Computed properties of HfCo4Ge3 (I4/mmm)

This crystal was modelled from TiRu4Ge3 (I4/mmm) by replacing Ru by Co, then replacing Ti by Hf.

The geometry is from PBEsol (our DFT code, 420 eV cutoff) under symmetry constraints. Single-point runs followed with rMS-RPBEl (VASP). Values from the hybrid HSE06 (our DFT code) and the machine-learned potential PET-OMat-S follow a separate relaxation.

Computing times, on virtual CPUs of a shared AMD EPYC server
Method | k-points | One run
PBEsol (our DFT code) | 10×10×10 | 91 s on 1 CPU
rMS-RPBEl (VASP) | 10×10×10 | not given
r2SCAN (our DFT code) | 10×10×10 | 71 s on 1 CPU
HSE06 (our DFT code) | 8×8×8 | 43 s on 16 CPUs
HSEsol (our DFT code) | 8×8×8 | 43 s on 16 CPUs
PET-OMat-S | n/a | under 1 s on 1 CPU
PBEsol+DMFT (w2dynamics) | 10×10×10 | not given
One run is the wall time to compute the 8-atom cell from scratch, at fixed geometry with those k-points, plus any analysis of its bands, orbitals and charges, which differs between methods. DMFT's k-points and times are for primitive cells, which can have fewer atoms, and one run covers its bands and all the iterations of its loop.

HSE06 tends to make a metal's bands too wide and its moments too large, so a GGA is often nearer to measurement. rMS-RPBEl is a regularised meta-GGA “made simple”, meant for molecules on metals. The density of states is a broadened average over interpolated bands, and can be 20% or more from the value at the Fermi level itself. Bulk HfCo4Ge3 was computed with parallel spins. At its relaxed geometry under PBEsol, one antiparallel start ends within 15 meV per magnetic atom, so the true order is left open.

The crystal is tetragonal (I4/mmm). Its primitive cell in extended XYZ format, in Å:
8
Lattice="0 -3.9839 0 -3.9839 0 0 1.9919 1.9919 -6.2986" pbc="T T T"
Hf 0 0 0
Ge -1.992 -1.992 0
Ge -1.992 -1.992 -3.178
Ge 0 0 -3.121
Co 0 -1.992 -4.548
Co -1.992 0 -1.75
Co -1.992 0 -4.548
Co 0 -1.992 -1.75

Property | PBEsol | HSE06 | PET-OMat-S | rMS-RPBEl
Formation energy (eV/atom) | −0.309 | n/a | −0.248 | n/a
Spin moment per atom (μB) | 0.22 | 0.48 | n/a | 0.28
Volume per atom (Å³) | 12.50 | n/a | 13.02 | n/a
Bulk modulus (GPa) | 193 | n/a | 164 | n/a
Density of states at E_F (states/eV per atom) | 0.53 | 0.21 | n/a | 0.52
Shear modulus (GPa) | 57 | n/a | 46 | n/a

It has no band gap in PBEsol, and the states at the Fermi level are mainly Co d. It has none in HSE06 or HSEsol either. Dynamical mean-field theory (PBEsol+DMFT in w2dynamics; U = 7.3 eV and J = 0.88 eV on Co d) describes the paramagnet at 600 K. Such results depend on U and J. The paramagnet is a Fermi liquid. It has a mass enhancement of 1.5 and no large unscreened d moment.

At 0 K, PBEsol finds no imaginary vibration at the zone centre, though the hybrid HSEsol in our DFT code finds it unstable against strain.